Relaxed structures: CrB4

Films of CrB4 with (010) faces were cut to different thicknesses. Each has the bulk's composition, and bare surfaces. The in-plane lattice was held at the bulk's, and all atoms relaxed.

The (010) surface of CrB4 (Pnnm), 5.4 Å film, relaxed in r2SCAN (VASP):
10
Lattice="2.8476 0 0 0 4.7112 0 0 0 17.6891" pbc="T T F"
B 1.424 3.311 6.542
B 1.424 1.739 6.901
Cr 0 4.701 7.402
B 1.424 3.099 8.253
B 1.424 1.283 8.498
B 0 3.638 9.191
B 0 0.744 9.436
Cr 1.424 2.346 10.287
B 0 4.095 10.788
B 0 0.955 11.147

The (010) surface of CrB4 (Pnnm), 5.4 Å film, relaxed in PBEsol (Quantum ESPRESSO):
10
Lattice="2.8268 0 0 0 4.684 0 0 0 17.6891" pbc="T T F"
B 1.413 3.296 6.533
B 1.413 1.72 6.898
Cr 0 4.677 7.411
B 1.413 3.084 8.244
B 1.413 1.275 8.5
B 0 3.617 9.189
B 0 0.742 9.445
Cr 1.413 2.335 10.278
B 0 4.062 10.791
B 0 0.954 11.156

The (010) surface of CrB4 (Pnnm), 8.2 Å film, relaxed in r2SCAN (VASP):
15
Lattice="2.8476 0 0 0 4.7112 0 0 0 20.4138" pbc="T T F"
B 1.424 3.327 6.538
B 1.424 1.751 6.889
Cr 0 4.705 7.417
B 1.424 3.128 8.23
B 1.424 1.274 8.475
B 0 3.666 9.199
B 0 0.754 9.477
Cr 1.424 2.356 10.207
B 0 3.957 10.936
B 0 1.045 11.214
B 1.424 3.437 11.939
B 1.424 1.583 12.184
Cr 0 0.006 12.997
B 1.424 2.96 13.525
B 1.424 1.385 13.876

The (010) surface of CrB4 (Pnnm), 8.2 Å film, relaxed in PBEsol (Quantum ESPRESSO):
15
Lattice="2.8268 0 0 0 4.684 0 0 0 20.4138" pbc="T T F"
B 1.413 3.307 6.531
B 1.413 1.727 6.884
Cr 0 4.676 7.426
B 1.413 3.106 8.225
B 1.413 1.266 8.477
B 0 3.642 9.199
B 0 0.751 9.481
Cr 1.413 2.342 10.207
B 0 3.933 10.933
B 0 1.042 11.215
B 1.413 3.418 11.937
B 1.413 1.578 12.188
Cr 0 0.008 12.988
B 1.413 2.957 13.53
B 1.413 1.377 13.883

The (010) surface of CrB4 (Pnnm), 10.9 Å film, relaxed in r2SCAN (VASP):
20
Lattice="2.8476 0 0 0 4.7112 0 0 0 23.1384" pbc="T T F"
B 1.424 3.323 6.534
B 1.424 1.749 6.888
Cr 0 4.696 7.417
B 1.424 3.122 8.227
B 1.424 1.273 8.47
B 0 3.658 9.2
B 0 0.749 9.471
Cr 1.424 2.347 10.217
B 0 3.937 10.92
B 0 1.058 11.192
B 1.424 3.413 11.947
B 1.424 1.582 12.218
Cr 0 4.703 12.921
B 1.424 3.105 13.668
B 1.424 1.302 13.938
B 0 3.628 14.668
B 0 0.766 14.911
Cr 1.424 2.34 15.721
B 0 4.105 16.25
B 0 0.967 16.604

The (010) surface of CrB4 (Pnnm), 10.9 Å film, relaxed in PBEsol (Quantum ESPRESSO):
20
Lattice="2.8268 0 0 0 4.684 0 0 0 23.1384" pbc="T T F"
B 1.413 3.307 6.527
B 1.413 1.729 6.884
Cr 0 4.669 7.427
B 1.413 3.101 8.223
B 1.413 1.267 8.472
B 0 3.637 9.2
B 0 0.748 9.473
Cr 1.413 2.336 10.219
B 0 3.915 10.92
B 0 1.053 11.191
B 1.413 3.395 11.947
B 1.413 1.573 12.218
Cr 0 4.678 12.92
B 1.413 3.09 13.666
B 1.413 1.295 13.938
B 0 3.609 14.666
B 0 0.759 14.915
Cr 1.413 2.327 15.711
B 0 4.071 16.254
B 0 0.965 16.611
